Relaxed structures: Zr2Ni2In

Films of Zr2Ni2In were cut with (100) or (110) faces. Each has the bulk's composition, and bare surfaces. Indices refer to the conventional cell of the ordered crystal (Cmmm). The in-plane lattice was held at the bulk's, and all atoms relaxed.

The (100) surface of Zr2Ni2In (Cmmm), 7.8 Å film, relaxed in r2SCAN:
20
Lattice="13.5114 0 0 0 3.3209 0 0 0 18.8636" pbc="T T F"
In 0 1.66 6.488
Ni 2.636 1.66 6.516
Ni 10.875 1.66 6.516
Zr 4.701 0 6.675
Zr 8.81 0 6.675
Zr 1.907 0 8.446
Zr 11.604 0 8.446
In 6.756 1.66 8.353
Ni 4.098 1.66 8.454
Ni 9.413 1.66 8.454
Zr 4.848 0 10.418
Zr 8.663 0 10.418
Ni 2.658 1.66 10.41
Ni 10.854 1.66 10.41
In 0 1.66 10.511
Zr 2.055 0 12.188
Zr 11.457 0 12.188
Ni 4.12 1.66 12.348
Ni 9.392 1.66 12.348
In 6.756 1.66 12.375

The (100) surface of Zr2Ni2In (Cmmm), 7.8 Å film, relaxed in PBEsol:
20
Lattice="13.3892 0 0 0 3.2859 0 0 0 18.8636" pbc="T T F"
In 0 1.643 6.5
Ni 2.629 1.643 6.518
Ni 10.761 1.643 6.518
Zr 4.69 0 6.69
Zr 8.7 0 6.69
Zr 1.889 0 8.437
Zr 11.501 0 8.437
In 6.695 1.643 8.404
Ni 4.061 1.643 8.461
Ni 9.328 1.643 8.461
Zr 4.806 0 10.427
Zr 8.583 0 10.427
Ni 2.633 1.643 10.402
Ni 10.756 1.643 10.402
In 0 1.643 10.46
Zr 2.005 0 12.174
Zr 11.384 0 12.174
Ni 4.066 1.643 12.345
Ni 9.323 1.643 12.345
In 6.695 1.643 12.364

The (100) surface of Zr2Ni2In (Cmmm), 7.8 Å film, relaxed in r2SCAN+rVV10:
20
Lattice="13.459 0 0 0 3.3068 0 0 0 18.8636" pbc="T T F"
In 0 1.653 6.489
Ni 2.633 1.653 6.515
Ni 10.826 1.653 6.515
Zr 4.699 0 6.675
Zr 8.76 0 6.675
Zr 1.9 0 8.444
Zr 11.559 0 8.444
In 6.729 1.653 8.377
Ni 4.084 1.653 8.456
Ni 9.375 1.653 8.456
Zr 4.83 0 10.42
Zr 8.629 0 10.42
Ni 2.646 1.653 10.407
Ni 10.813 1.653 10.407
In 0 1.653 10.486
Zr 2.03 0 12.189
Zr 11.429 0 12.189
Ni 4.097 1.653 12.349
Ni 9.362 1.653 12.349
In 6.729 1.653 12.374
